Relaxed structures: MgSiAs2

One point defect at a time was put into MgSiAs2: Li interstitial; H interstitial. The perfect cell has 32 atoms. Its lattice was held, and the atoms relaxed.

MgSiAs2 (I-42d), relaxed in PBE (VASP):
{"group": "I-42d", "cell": {"a": 5.968, "c": 10.82}, "sites": [["As", "8d", 0.2144, 0.25, 0.125], ["Mg", "4b", 0, 0, 0.5], ["Si", "4a", 0, 0, 0]]}

A neutral Li interstitial in MgSiAs2 (I-42d), 32-atom cell, relaxed in PBE (VASP):
33
Lattice="5.9677 -5.9677 0 5.9677 5.9677 0 0 5.9677 10.82" pbc="T T T"
Si 0.09 0 0.033
As 7.339 -1.489 1.337
As 4.777 1.489 1.337
As 10.697 1.576 1.311
As 7.386 4.392 1.311
Si 6.042 -2.945 2.7
Mg 3.068 0.031 2.691
Mg 9.048 -0.031 2.691
Si 6.074 2.945 2.7
Li 9.042 2.984 2.691
As 1.562 1.713 4.036
As 4.587 4.255 4.036
As 4.583 -1.662 4.145
As 7.534 1.662 4.145
Si 3.074 2.984 5.385
Mg 6.058 5.968 5.399
Mg 6.058 0 5.547
Si 9.042 2.984 5.503
As 4.333 1.515 6.776
As 1.815 4.453 6.776
As 7.734 4.482 6.785
As 4.382 7.454 6.785
Mg 6.056 2.968 8.133
Si 3.073 5.974 8.112
Si 9.044 5.961 8.112
Mg 6.06 8.967 8.133
As 4.588 4.713 9.433
As 7.528 7.222 9.433
As 7.548 1.265 9.464
As 10.536 4.703 9.464
Mg 3.074 2.984 10.632
Si 6.058 5.968 10.817
Mg 3.074 8.951 10.792

A neutral H interstitial in MgSiAs2 (I-42d), 32-atom cell, relaxed in PBE (VASP):
33
Lattice="5.9677 -5.9677 0 5.9677 5.9677 0 0 5.9677 10.82" pbc="T T T"
Mg 3.158 3.052 0.025
As 7.128 -1.594 1.254
As 10.675 1.497 1.292
As 4.736 1.512 1.398
As 7.293 4.503 1.355
H 7.298 -0.569 2.468
Mg 3.022 0.004 2.721
Si 6.045 2.996 2.715
Si 5.934 -3.085 2.772
Mg 9.195 0.067 2.831
As 4.52 -1.689 4.074
As 1.529 1.673 4.1
As 7.527 1.696 4.058
As 4.557 4.231 4.106
Mg 6.014 0.017 5.419
Si 3.007 2.996 5.435
Si 9.007 2.996 5.423
Mg 6.017 5.95 5.472
As 4.309 1.51 6.768
As 1.762 4.528 6.775
As 7.732 4.469 6.785
As 4.319 7.477 6.759
Mg 6.014 2.998 8.13
Si 3.026 6.03 8.139
Si 8.995 5.988 8.112
Mg 6.02 8.985 8.07
As 4.522 4.71 9.442
As 10.531 4.732 9.433
As 7.509 7.296 9.438
As 7.534 1.383 9.527
Mg 3.012 3.035 10.797
Si 0.076 5.998 10.802
Si 5.959 6.059 10.75
